Crystal record: TaPt6Pb (Cmmm)

This crystal was modelled from TaPt6Ga (P4/mmm) by replacing Ga by Pb, then rearranging the Pb and Ta atoms into a pattern of space group Cmmm.

Method
Our DFT code relaxed the cell in r2SCAN, with our DFT code's soft PAW datasets, plane waves to 500 eV, Gaussian smearing of 0.1 eV. That geometry also served for the hybrid HSE06 (our DFT code). A copy was also relaxed with the machine-learned potential PET-OMat-S.

Computing times, on virtual CPUs of a shared AMD EPYC server
Method | k-points | One run
r2SCAN (our DFT code) | 6×4×6 | 3.6 min on 2 CPUs
r2SCAN (VASP) | 6×4×6 | not given
HSE06 (our DFT code) | 6×4×6 | 94 s on 16 CPUs
PET-OMat-S | n/a | under 1 s on 1 CPU
One run is the wall time to compute the 24-atom cell from scratch, at fixed geometry with those k-points, plus any analysis of its bands, orbitals and charges, which differs between methods.

HSE06 tends to make a metal's bands too wide and its moments too large, so a GGA is often nearer to measurement. The density of states is a broadened average over interpolated bands, and can be 20% or more from the value at the Fermi level itself.

Structure
The crystal is orthorhombic, Cmmm (No. 65), with a = 5.720 Å, b = 16.988 Å, c = 8.123 Å. Its sites are Pb 4j (0, 0.3284, 1/2), 2a (0, 0, 0); Ta 2d (0, 0, 1/2), 4i (0, 0.3313, 0); Pt 4i (0, 0.1675, 0), 2b (0, 1/2, 0), 4j (0, 0.1591, 1/2), 2c (0, 1/2, 1/2), 8m (1/4, 1/4, 0.229), 16r (0.253, 0.0832, 0.251).

Properties
Formation energy (eV/atom): r2SCAN gives −0.371, PET-OMat-S gives −0.354
Volume per atom (Å³): r2SCAN gives 16.45, PET-OMat-S gives 16.81
Bulk modulus (GPa): PET-OMat-S gives 195
Density of states within 0.4 eV of E_F (states/eV per atom): r2SCAN gives 0.56, HSE06 gives 0.46

It has no band gap in r2SCAN, and the states at the Fermi level are mainly Pt d and Ta d. It has none in HSE06 either.

Stability
At 0 K, PET-OMat-S finds no imaginary vibration in a supercell of 48 atoms. In r2SCAN another ordering, of space group Cmmm, lies 58 meV/atom lower.